Relaxed structures: MgZn3O4

In MgZn3O4, one Mg atom in 4 was replaced by Li, Al or Cu. All runs used one cell of 32 atoms, in which the atoms and the lattice relaxed.

MgZn3O4 (Cmcm), relaxed in r2SCAN+D4:
{"group": "Cmcm", "cell": {"a": 7.765, "b": 7.752, "c": 6.499}, "sites": [["Mg", "4c", 0, 0.3221, 0.75], ["O", "8f", 0, 0.1842, 0.5017], ["O", "8g", 0.183, 0.4996, 0.75], ["Zn", "4c", 0, 0.3157, 0.25], ["Zn", "8e", 0.1807, 0, 0]]}

Li substituting for Mg in MgZn3O4 (Cmcm), 1 in 4, relaxed in r2SCAN:
{"group": "Imm2", "cell": {"a": 7.803, "b": 12.896, "c": 7.771}, "sites": [["Li", "2a", 0, 0, 0.3251], ["Mg", "2b", 0, 0.5, 0.3174], ["Mg", "4d", 0, 0.249, 0.6779], ["O", "4c", 0.1806, 0.5, 0.4969], ["O", "4c", 0.1856, 0, 0.5051], ["O", "4d", 0, 0.1241, 0.1833], ["O", "4d", 0, 0.1246, 0.8176], ["O", "4d", 0, 0.3736, 0.181], ["O", "4d", 0, 0.3743, 0.8161], ["O", "8e", 0.1827, 0.251, 0.4996], ["Zn", "2a", 0, 0, 0.6766], ["Zn", "2b", 0, 0.5, 0.6817], ["Zn", "4d", 0, 0.2478, 0.3161], ["Zn", "8e", 0.178, 0.1233, 0.005], ["Zn", "8e", 0.1821, 0.3755, 0.9981]]}

Li substituting for Mg in MgZn3O4 (Cmcm), 1 in 4, relaxed in PBEsol:
{"group": "Imm2", "cell": {"a": 7.807, "b": 12.868, "c": 7.786}, "sites": [["Li", "2a", 0, 0, 0.3253], ["Mg", "2b", 0, 0.5, 0.3173], ["Mg", "4d", 0, 0.249, 0.6779], ["O", "4c", 0.1804, 0.5, 0.4977], ["O", "4c", 0.1849, 0, 0.5053], ["O", "4d", 0, 0.124, 0.1826], ["O", "4d", 0, 0.1243, 0.8185], ["O", "4d", 0, 0.3732, 0.1801], ["O", "4d", 0, 0.3747, 0.8171], ["O", "8e", 0.1825, 0.2509, 0.4987], ["Zn", "2a", 0, 0, 0.6771], ["Zn", "2b", 0, 0.5, 0.6819], ["Zn", "4d", 0, 0.2476, 0.3159], ["Zn", "8e", 0.178, 0.1234, 0.005], ["Zn", "8e", 0.1821, 0.3756, 0.9983]]}

Li substituting for Mg in MgZn3O4 (Cmcm), 1 in 4, relaxed in r2SCAN+D4:
{"group": "Imm2", "cell": {"a": 7.777, "b": 12.874, "c": 7.738}, "sites": [["Li", "2a", 0, 0, 0.3255], ["Mg", "2b", 0, 0.5, 0.317], ["Mg", "4d", 0, 0.2489, 0.678], ["O", "4c", 0.1806, 0.5, 0.4965], ["O", "4c", 0.1856, 0, 0.5045], ["O", "4d", 0, 0.1237, 0.1841], ["O", "4d", 0, 0.1246, 0.8175], ["O", "4d", 0, 0.3736, 0.181], ["O", "4d", 0, 0.3742, 0.8157], ["O", "8e", 0.1829, 0.251, 0.4999], ["Zn", "2a", 0, 0, 0.6766], ["Zn", "2b", 0, 0.5, 0.6817], ["Zn", "4d", 0, 0.2478, 0.3161], ["Zn", "8e", 0.1781, 0.1233, 0.0053], ["Zn", "8e", 0.1824, 0.3755, 0.9979]]}

Al substituting for Mg in MgZn3O4 (Cmcm), 1 in 4, relaxed in r2SCAN:
{"group": "Imm2", "cell": {"a": 7.84, "b": 12.972, "c": 7.757}, "sites": [["Al", "2a", 0, 0, 0.6739], ["Mg", "2b", 0, 0.5, 0.6788], ["Mg", "4d", 0, 0.2496, 0.3207], ["O", "4c", 0.1719, 0, 0.5192], ["O", "4c", 0.182, 0.5, 0.5021], ["O", "4d", 0, 0.1136, 0.8027], ["O", "4d", 0, 0.1255, 0.179], ["O", "4d", 0, 0.3745, 0.1841], ["O", "4d", 0, 0.3754, 0.8192], ["O", "8e", 0.1826, 0.2501, 0.4978], ["Zn", "2a", 0, 0, 0.3124], ["Zn", "2b", 0, 0.5, 0.318], ["Zn", "4d", 0, 0.2501, 0.6825], ["Zn", "8e", 0.1803, 0.3744, 0.0033], ["Zn", "8e", 0.182, 0.1243, 0.9984]]}

Al substituting for Mg in MgZn3O4 (Cmcm), 1 in 4, relaxed in PBEsol:
{"group": "Imm2", "cell": {"a": 7.839, "b": 12.958, "c": 7.765}, "sites": [["Al", "2a", 0, 0, 0.674], ["Mg", "2b", 0, 0.5, 0.6786], ["Mg", "4d", 0, 0.2496, 0.3206], ["O", "4c", 0.1722, 0, 0.5182], ["O", "4c", 0.182, 0.5, 0.5008], ["O", "4d", 0, 0.1141, 0.8036], ["O", "4d", 0, 0.1251, 0.1785], ["O", "4d", 0, 0.3748, 0.1833], ["O", "4d", 0, 0.3751, 0.8198], ["O", "8e", 0.1826, 0.2502, 0.4988], ["Zn", "2a", 0, 0, 0.3125], ["Zn", "2b", 0, 0.5, 0.3173], ["Zn", "4d", 0, 0.2501, 0.6828], ["Zn", "8e", 0.1804, 0.3743, 0.0033], ["Zn", "8e", 0.182, 0.1242, 0.9986]]}

Al substituting for Mg in MgZn3O4 (Cmcm), 1 in 4, relaxed in r2SCAN+D4:
{"group": "Imm2", "cell": {"a": 7.81, "b": 12.958, "c": 7.726}, "sites": [["Al", "2a", 0, 0, 0.674], ["Mg", "2b", 0, 0.5, 0.6788], ["Mg", "4d", 0, 0.2496, 0.3206], ["O", "4c", 0.1722, 0, 0.5191], ["O", "4c", 0.1823, 0.5, 0.5021], ["O", "4d", 0, 0.1136, 0.8027], ["O", "4d", 0, 0.1255, 0.1794], ["O", "4d", 0, 0.3744, 0.1843], ["O", "4d", 0, 0.3755, 0.8188], ["O", "8e", 0.1828, 0.25, 0.4978], ["Zn", "2a", 0, 0, 0.3121], ["Zn", "2b", 0, 0.5, 0.3177], ["Zn", "4d", 0, 0.25, 0.6829], ["Zn", "8e", 0.1805, 0.3745, 0.0031], ["Zn", "8e", 0.1822, 0.1244, 0.9984]]}

Cu substituting for Mg in MgZn3O4 (Cmcm), 1 in 4, spin-polarized, relaxed in r2SCAN:
{"group": "Imm2", "cell": {"a": 7.82, "b": 12.896, "c": 7.834}, "sites": [["Cu", "2b", 0, 0.5, 0.32], ["Mg", "2a", 0, 0, 0.3183], ["Mg", "4d", 0, 0.2499, 0.6773], ["O", "4c", 0.1802, 0, 0.4962], ["O", "4c", 0.1833, 0.5, 0.5099], ["O", "4d", 0, 0.1253, 0.8167], ["O", "4d", 0, 0.1269, 0.1829], ["O", "4d", 0, 0.3731, 0.8193], ["O", "4d", 0, 0.3791, 0.181], ["O", "8e", 0.1816, 0.2501, 0.5002], ["Zn", "2a", 0, 0, 0.6809], ["Zn", "2b", 0, 0.5, 0.6868], ["Zn", "4d", 0, 0.2524, 0.3175], ["Zn", "8e", 0.1799, 0.1248, 0.9994], ["Zn", "8e", 0.1813, 0.3757, 0.9985]]}

Cu substituting for Mg in MgZn3O4 (Cmcm), 1 in 4, spin-polarized, relaxed in PBEsol:
{"group": "Imm2", "cell": {"a": 7.805, "b": 12.897, "c": 7.839}, "sites": [["Cu", "2b", 0, 0.5, 0.675], ["Mg", "2a", 0, 0, 0.6821], ["Mg", "4d", 0, 0.25, 0.3226], ["O", "4c", 0.1804, 0, 0.5032], ["O", "4c", 0.1821, 0.5, 0.4912], ["O", "4d", 0, 0.1249, 0.1831], ["O", "4d", 0, 0.1267, 0.819], ["O", "4d", 0, 0.3735, 0.1802], ["O", "4d", 0, 0.378, 0.8187], ["O", "8e", 0.1817, 0.2499, 0.5011], ["Zn", "2a", 0, 0, 0.3191], ["Zn", "2b", 0, 0.5, 0.3117], ["Zn", "4d", 0, 0.252, 0.6835], ["Zn", "8e", 0.1804, 0.125, 0.0015], ["Zn", "8e", 0.1809, 0.3759, 0.9998]]}

Cu substituting for Mg in MgZn3O4 (Cmcm), 1 in 4, spin-polarized, relaxed in r2SCAN+D4:
{"group": "Imm2", "cell": {"a": 7.791, "b": 12.881, "c": 7.804}, "sites": [["Cu", "2b", 0, 0.5, 0.6799], ["Mg", "2a", 0, 0, 0.6821], ["Mg", "4d", 0, 0.2499, 0.3226], ["O", "4c", 0.1804, 0, 0.5041], ["O", "4c", 0.1837, 0.5, 0.4895], ["O", "4d", 0, 0.1253, 0.1837], ["O", "4d", 0, 0.1269, 0.8168], ["O", "4d", 0, 0.3729, 0.181], ["O", "4d", 0, 0.3791, 0.8189], ["O", "8e", 0.1818, 0.2501, 0.4998], ["Zn", "2a", 0, 0, 0.3191], ["Zn", "2b", 0, 0.5, 0.3126], ["Zn", "4d", 0, 0.2524, 0.6827], ["Zn", "8e", 0.18, 0.1248, 0.0007], ["Zn", "8e", 0.1816, 0.3757, 0.0015]]}
